Relaxed structures: SrMg2Ti2O7

One point defect at a time was put into SrMg2Ti2O7: Mg-on-Ti antisite; O interstitial; Sr interstitial. The perfect cell has 24 atoms. Its lattice was held, and the atoms relaxed.

SrMg2Ti2O7 (Imm2), relaxed in PBEsol:
{"group": "Imm2", "cell": {"a": 3.951, "b": 16.482, "c": 4.067}, "sites": [["Mg", "4d", 0, 0.2504, 0.5502], ["O", "2b", 0, 0.5, 0.0733], ["O", "4d", 0, 0.1169, 0.5527], ["O", "4d", 0, 0.2673, 0.0536], ["O", "4d", 0, 0.3841, 0.5635], ["Sr", "2a", 0, 0, 0.0072], ["Ti", "4d", 0, 0.3864, 0.009]]}

A neutral Mg-on-Ti antisite in SrMg2Ti2O7 (Imm2), 24-atom cell, spin-polarized, relaxed in r2SCAN:
24
Lattice="3.9595 0 -4.0712 3.9595 0 4.0712 -1.9797 -8.2592 -2.0356" pbc="T T T"
Sr 1.971 -8.228 -6.035
Ti 3.959 -6.406 -4.027
O 1.972 -6.304 -3.886
O 3.961 -4.405 -3.868
Mg 1.985 -4.112 -3.902
O 0 -8.232 -3.816
O 3.959 -8.202 -3.844
Sr 1.988 -8.232 -1.962
Mg 3.976 -4.14 -1.853
Ti 1.977 -1.91 -1.934
O 0.011 -6.321 -1.817
O 3.95 -6.336 -1.792
Mg -0.017 -4.141 -1.841
O 1.979 -3.878 -1.849
O 5.939 -3.906 -1.836
O 3.889 -1.946 -1.773
Mg 5.94 -1.91 -1.805
Ti 3.962 -6.365 0.061
O 1.981 -1.969 0.127
O 1.988 -6.303 0.195
O 3.958 -4.406 0.2
Mg 1.975 -4.117 0.221
O 5.942 -1.914 0.276
O 4.028 -1.945 2.289

A neutral Mg-on-Ti antisite in SrMg2Ti2O7 (Imm2), 24-atom cell, spin-polarized, relaxed in PBEsol:
24
Lattice="3.9507 0 -4.067 3.9507 0 4.067 -1.9753 -8.2411 -2.0335" pbc="T T T"
Ti 3.952 -6.396 -4.015
Sr 3.942 -0.009 -3.974
O 1.967 -6.306 -3.875
O 3.951 -4.399 -3.864
Mg 1.98 -4.07 -3.89
O 0.002 -8.212 -3.831
O 3.949 -8.184 -3.797
Mg 3.965 -4.142 -1.852
Ti 1.975 -1.902 -1.859
O 0.007 -6.33 -1.81
O 3.944 -6.316 -1.789
Mg -0.014 -4.15 -1.84
O 1.975 -3.872 -1.835
O 5.927 -3.895 -1.835
O 3.888 -1.925 -1.834
Mg 5.926 -1.898 -1.85
Ti 3.949 -6.353 0.059
O 1.974 -1.916 0.111
Sr 3.96 -0.014 0.089
O 1.984 -6.306 0.201
O 3.951 -4.397 0.203
Mg 1.971 -4.064 0.219
O 5.925 -1.915 0.283
O 4.013 -1.923 2.229

A neutral O interstitial in SrMg2Ti2O7 (Imm2), 24-atom cell, relaxed in r2SCAN:
25
Lattice="3.9595 0 -4.0712 3.9595 0 4.0712 -1.9797 -8.2592 -2.0356" pbc="T T T"
Ti 3.978 -6.508 -4.013
O 1.964 -6.45 -3.865
O 3.947 -4.558 -3.88
Mg 1.972 -4.293 -3.89
Ti 2.109 -2.019 -2.064
O 1.936 -0.132 -1.962
Sr 2.091 -8.24 -1.896
Sr 5.874 -8.177 -1.933
O 1.974 -3.998 -1.877
O 3.94 -2.07 -1.913
O -0.002 -6.499 -1.776
Mg 0.003 -4.234 -1.843
Mg 3.956 -4.247 -1.844
O 5.928 -3.977 -1.836
Ti 6.045 -1.994 -1.807
O 3.958 -6.328 -1.745
O 5.943 -0.036 -1.448
O 1.873 -2.354 -0.091
Ti 3.993 -6.481 0.066
O 5.935 -2.134 0.148
O 1.969 -6.433 0.212
O 3.95 -4.534 0.227
Mg 1.972 -4.35 0.202
O 1.961 -1.099 0.576
O 3.897 -2.09 2.127

A neutral O interstitial in SrMg2Ti2O7 (Imm2), 24-atom cell, relaxed in PBEsol:
25
Lattice="3.9507 0 -4.067 3.9507 0 4.067 -1.9753 -8.2411 -2.0335" pbc="T T T"
Ti 3.972 -6.502 -4.012
O 1.96 -6.451 -3.86
O 3.937 -4.552 -3.871
Mg 1.967 -4.285 -3.883
Ti 2.105 -2.011 -2.072
O 1.924 -0.134 -1.955
Sr 2.094 -8.221 -1.894
Sr 5.856 -8.152 -1.937
O 1.969 -3.985 -1.865
O 3.937 -2.057 -1.924
O -0.003 -6.496 -1.779
Mg 0.001 -4.224 -1.836
Mg 3.946 -4.241 -1.838
O 5.914 -3.971 -1.83
Ti 6.03 -1.988 -1.818
O 3.948 -6.327 -1.743
O 5.928 -0.039 -1.437
O 1.879 -2.326 -0.089
Ti 3.986 -6.475 0.069
O 5.922 -2.12 0.141
O 1.962 -6.432 0.213
O 3.941 -4.527 0.231
Mg 1.967 -4.339 0.207
O 1.956 -1.073 0.577
O 3.893 -2.079 2.117

A neutral Sr interstitial in SrMg2Ti2O7 (Imm2), 24-atom cell, spin-polarized, relaxed in r2SCAN:
25
Lattice="3.9595 0 -4.0712 3.9595 0 4.0712 -1.9797 -8.2592 -2.0356" pbc="T T T"
O 1.973 -6.279 -3.958
Ti 3.959 -6.402 -3.887
O 3.959 -4.472 -3.887
Mg 2.002 -4.199 -3.905
Sr 3.959 -0.105 -3.887
Sr 1.98 -7.078 -1.852
O -0.121 -6.299 -1.857
Mg 3.98 -4.248 -1.871
O 1.98 -4.079 -1.852
O 5.939 -3.974 -1.852
O 3.954 -2.168 -1.934
Ti 1.98 -2.05 -1.852
Ti 5.939 -2.043 -1.852
O 1.98 -0.096 -1.852
O 5.939 -0.096 -1.852
O 4.08 -6.299 -1.847
Mg -0.02 -4.248 -1.832
Ti 3.959 -6.392 0.184
O 3.959 -4.355 0.184
Mg 1.958 -4.199 0.202
O 1.848 -2.148 0.179
O 6.071 -2.148 0.189
Sr 3.959 -1.407 0.184
O 1.987 -6.279 0.255
O 3.965 -2.168 2.302

A neutral Sr interstitial in SrMg2Ti2O7 (Imm2), 24-atom cell, spin-polarized, relaxed in PBEsol (doubtful):
{"group": "C2/m", "cell": {"a": 5.67, "b": 16.482, "c": 5.67, "beta": 91.66}, "sites": [["Mg", "8j", 0.2496, 0.2516, 0.2451], ["O", "2a", 0, 0, 0], ["O", "2d", 0, 0.5, 0.5], ["O", "4g", 0, 0.2349, 0], ["O", "4h", 0, 0.2585, 0.5], ["O", "8j", 0.2324, 0.3764, 0.2341], ["O", "8j", 0.2396, 0.375, 0.7588], ["Sr", "2b", 0, 0.5, 0], ["Sr", "4h", 0, 0.0784, 0.5], ["Ti", "4g", 0, 0.1176, 0], ["Ti", "4h", 0, 0.3819, 0.5]]}
